Relaxed structures from a DFT study of GaAs (F-43m) with Cd on 6.25% of the Ga sites (1.4×10²¹ cm⁻³); periodic array of neutral dopants, at the undoped r2SCAN lattice

They can include metastable forms, forms that only their symmetry keeps from distorting, and reference structures, such as a clean host or a free molecule. Many lattices were held, and may come from another functional.

A doped cell (CdGa15As16), relaxed in r2SCAN on the undoped crystal's lattice:
{"group": "I-43m", "cell": {"a": 11.336}, "sites": [["As", "8c", 0.131, 0.131, 0.131], ["As", "24g", 0.1235, 0.1235, 0.6259], ["Cd", "2a", 0, 0, 0], ["Ga", "6b", 0, 0, 0.5], ["Ga", "24g", 0.0019, 0.2514, 0.2514]]}
